Relaxed structures: CaAlTaO5

In CaAlTaO5, a fraction x of the Al atoms was replaced by Ga. Every composition used one cell of 16 atoms with 2 of these sites, and the atoms and the lattice relaxed.

Ca2AlGaTa2O10 (C2), relaxed in PBEsol:
{"group": "C2", "cell": {"a": 6.728, "b": 8.982, "c": 7.396, "beta": 114.37}, "sites": [["Al", "2a", 0, 0.3175, 0], ["Ca", "2a", 0, 0.6695, 0], ["Ca", "2b", 0, 0.3318, 0.5], ["Ga", "2b", 0, 0.6852, 0.5], ["O", "2a", 0, 0.9259, 0], ["O", "2b", 0, 0.0722, 0.5], ["O", "4c", 0.1021, 0.2044, 0.8615], ["O", "4c", 0.1096, 0.7978, 0.3559], ["O", "4c", 0.1918, 0.5524, 0.6717], ["O", "4c", 0.192, 0.4429, 0.1615], ["Ta", "4c", 0.0008, 0.0014, 0.752]]}

CaGaTaO5 (C2/c), relaxed in PBEsol:
{"group": "C2/c", "cell": {"a": 6.749, "b": 9.047, "c": 7.42, "beta": 114.27}, "sites": [["Ca", "4e", 0, 0.3298, 0.75], ["Ga", "4e", 0, 0.316, 0.25], ["O", "4e", 0, 0.0717, 0.75], ["O", "8f", 0.1066, 0.2025, 0.105], ["O", "8f", 0.1929, 0.4477, 0.4194], ["Ta", "4a", 0, 0, 0]]}
